Li2CuPb (F-43m)

This crystal was modelled from Li2CuSn (F-43m) by replacing Sn by Pb.

Structure relaxed by PBEsol in the program Quantum ESPRESSO. Relaxed separately: the machine-learned potential PET-OMat-S, r2SCAN (GPAW) and rVV10 (VASP).

Computing times, on virtual CPUs of a shared Intel Xeon server
Method | k-points | One run
PBEsol (Quantum ESPRESSO) | 10×10×10 | 2.7 min on 2 CPUs
rVV10 (VASP) | 10×10×10 | not given
r2SCAN (GPAW) | 10×10×10 | not given
PET-OMat-S | n/a | under 1 s on 1 CPU
One run is the wall time to compute the 4-atom cell from scratch, at fixed geometry with those k-points, plus any analysis of its bands, orbitals and charges, which differs between methods.

The Fermi velocity is from interpolated bands, which at times puts it 10 to 20% too low. The density of states is a broadened average over interpolated bands, and can be 20% or more from the value at the Fermi level itself.

data_Li2CuPb
_symmetry_space_group_name_H-M 'F-43m'
_symmetry_Int_Tables_number 216
_cell_length_a 6.353
_cell_length_b 6.353
_cell_length_c 6.353
_cell_angle_alpha 90
_cell_angle_beta 90
_cell_angle_gamma 90
loop_
_atom_site_label
_atom_site_fract_x
_atom_site_fract_y
_atom_site_fract_z
Li1 0 0 0.5
Li2 0.25 0.25 0.25
Cu1 0.25 0.25 0.75
Pb1 0 0 0

At 0 K, PBEsol finds no imaginary vibration at the zone centre.

Property | Method and value
Formation energy (eV/atom) | PBEsol gives −0.218, PET-OMat-S gives −0.212, rVV10 gives −0.178
Volume per atom (Å³) | PBEsol gives 16.02, PET-OMat-S gives 16.79, r2SCAN gives 16.39, rVV10 gives 17.35
Bulk modulus (GPa) | PBEsol gives 51, PET-OMat-S gives 45, r2SCAN gives 50
Density of states at E_F (states/eV per atom) | PBEsol gives 0.26, r2SCAN gives 0.26, rVV10 gives 0.27
Shear modulus (GPa) | PBEsol gives 28, PET-OMat-S gives 24, r2SCAN gives 29
Debye temperature from elasticity (K) | PBEsol gives 258, PET-OMat-S gives 240, r2SCAN gives 262
Highest phonon at Γ (cm⁻¹) | PBEsol gives 360, PET-OMat-S gives 338, r2SCAN gives 354
Mean Fermi velocity (10⁵ m/s) | PBEsol gives 10.1, r2SCAN gives 10.3, rVV10 gives 9.7

It has no band gap in PBEsol.